Trigonal Li4InGa3Se8 from first principles

This crystal was modelled from LiInSe2 (R3m; itself made from CdS by substitution) by replacing 75% of the In by Ga in an ordered pattern.

Structure relaxed by PBE in the program GPAW. Relaxed separately: the machine-learned potential MACE-MPA-0+D3(BJ).

Computing times, on virtual CPUs of a shared server
Method | k-points | One run
PBE (GPAW) | 4×4×4 | 3.7 min on 4 CPUs
MACE-MPA-0+D3(BJ) | n/a | under 1 s on 1 CPU
One run is the wall time to compute the 16-atom cell from scratch, at fixed geometry with those k-points, plus any analysis of its bands, orbitals and charges, which differs between methods.

data_Li4InGa3Se8
_symmetry_space_group_name_H-M 'R3m'
_symmetry_Int_Tables_number 160
_cell_length_a 8.19
_cell_length_b 8.19
_cell_length_c 20.599
_cell_angle_alpha 90
_cell_angle_beta 90
_cell_angle_gamma 120
loop_
_atom_site_label
_atom_site_fract_x
_atom_site_fract_y
_atom_site_fract_z
Li1 0 0 0.4877
Li2 0.3391 0.1695 0.1566
Se1 0.0003 0.5002 0.122
Se2 0 0 0.1376
Se3 0 0 0.6238
Se4 0.3244 0.1622 0.2902
Ga1 0.0014 0.5007 0.0093
In1 0 0 0.0168

Li has 4 Se at 2.44 to 2.80 Å; In has 4 Se at 2.49 to 2.72 Å; Ga has 4 Se at 2.32 to 2.61 Å.

Property | PBE | MACE-MPA-0+D3(BJ)
Band gap (eV) | 0.02 | n/a
Formation energy (eV/atom) | −0.815 | −0.835
Volume per atom (Å³) | 24.93 | 23.52
Bulk modulus (GPa) | n/a | 37

The PBE gap is so narrow that the bands may be crossed or inverted.

At 0 K, MACE-MPA-0+D3(BJ) finds no imaginary vibration at the zone centre.